Computed properties of MnFeNi4Pd2 (P-4m2)

MnFeNi4Pd2 was built from MnFeNi6 (P4/mmm; itself made from Ni3Fe by substitution) by replacing 33.3% of the Ni by Pt in an ordered pattern, then replacing Pt by Pd.

How was it computed?
The geometry is from PBE (GPAW, 650 eV cutoff) under symmetry constraints. Single-point runs followed with r2SCAN (VASP). Values from the machine-learned potential PET-OMat-S follow a separate relaxation.

Computing times, on virtual CPUs of a shared server
Method | k-points | One run
PBE (GPAW) | 10×10×5 | 6.3 min on 8 CPUs
r2SCAN (VASP) | 10×10×5 | not given
PET-OMat-S | n/a | under 1 s on 1 CPU
One run is the wall time to compute the 8-atom cell from scratch, at fixed geometry with those k-points, plus any analysis of its bands, orbitals and charges, which differs between methods.

The formation energy's elemental references include antiferromagnetic fcc Mn. The spins were started parallel, and another order may lie lower.

What does the calculation predict?
Formation energy (eV/atom): PBE gives −0.091, PET-OMat-S gives −0.099
Spin moment per atom (μB): PBE gives 1.24, r2SCAN gives 1.33
Volume per atom (Å³): PBE gives 12.55, PET-OMat-S gives 12.44
Bulk modulus (GPa): PET-OMat-S gives 162

It has no band gap in PBE, and the states at the Fermi level are mainly Ni d.

What is known of its stability?
At 0 K, PET-OMat-S finds no imaginary vibration in a supercell of 32 atoms.

Where are the atoms?
The crystal is tetragonal (P-4m2). Its primitive cell in JSON:
{"lattice_angstrom": [[0.0, -3.6847, 0.0], [3.6847, 0.0, 0.0], [0.0, 0.0, 7.3959]], "species": ["Mn", "Fe", "Pd", "Pd", "Ni", "Ni", "Ni", "Ni"], "fractional": [[0.0, 0.0, 0.0], [0.0, 0.0, 0.5], [0.5, 0.0, 0.747], [0.0, 0.5, 0.253], [0.0, 0.5, 0.7441], [0.5, 0.5, 0.0], [0.5, 0.0, 0.2559], [0.5, 0.5, 0.5]]}